Crystal record: NaLi2Sb (Amm2)

NaLi2Sb was built from CsLi2Sb (Cm) by replacing Cs by Na.

Method
We optimised the atoms and lattice with plane-wave PBEsol in VASP, keeping the symmetry. We then ran LMBJ (VASP) on the result. For comparison we relaxed it with the hybrid HSE06 (VASP) and the machine-learned potential SevenNet-0.

Computing times, on virtual CPUs of a shared Intel Xeon server
Method | k-points | One run
PBEsol (VASP) | 7×7×4 | 29 s on 1 CPU
LMBJ (VASP) | 7×7×4 | 98 s on 1 CPU
r2SCAN (VASP) | 7×7×4 | 1.7 min on 1 CPU
HSE06 (VASP) | 4×4×3 | 85 s on 2 CPUs
CAM-B3LYP (VASP) | 4×4×3 | 96 s on 4 CPUs
SevenNet-0 | n/a | under 1 s on 1 CPU
One run is the wall time to compute the 4-atom cell from scratch, at fixed geometry with those k-points, plus any analysis of its bands, orbitals and charges, which differs between methods. Semilocal runs correct the energies, forces and stresses of HSE06 (VASP) and CAM-B3LYP (VASP) for a coarse k-mesh, and a single run's time leaves them out.

An atom moved by 2.0 Å as the cell relaxed, so its bonds may not be those that it was built with. Spin-orbit coupling is left out of the properties listed below, though the crystal holds Sb. LMBJ is a local form of the modified Becke-Johnson model potential for band gaps. The HSE06 k-mesh is coarse, which can put its gap about 0.05 eV off.

Structure
The crystal is orthorhombic (Amm2). Its primitive cell in extended XYZ format, in Å:
4
Lattice="4.1718 -2.4087 0.0263 4.1718 2.4087 0.0263 -0.0375 0 5.947" pbc="T T T"
Li 0.722 0 2.972
Li 3.503 0 2.989
Sb 6.284 0 3.007
Na 6.316 0 5.981

Properties
Property | PBEsol | HSE06 | SevenNet-0 | LMBJ
Band gap (eV) | 0.38 | 0.93 | n/a | 1.42
Formation energy (eV/atom) | −0.459 | −0.563 | −0.479 | n/a
Volume per atom (Å³) | 29.88 | 30.31 | 29.89 | n/a
Harmonic-mean electron mass (m_e) | 0.155 | 0.216 | n/a | 0.302
Highest TO phonon at Γ (cm⁻¹) | 402 | n/a | 459 | n/a

In PBEsol the gap is nearly direct; the valence edge is mainly Sb p; the conduction edge is mainly Sb s and Na s. CAM-B3LYP typically makes a semiconductor's gap 2.5 eV too wide. The hybrid CAM-B3LYP in the program VASP disagrees on the band gap, giving 3.33 eV.

Stability
At 0 K, PBEsol finds almost no stiffness against one strain.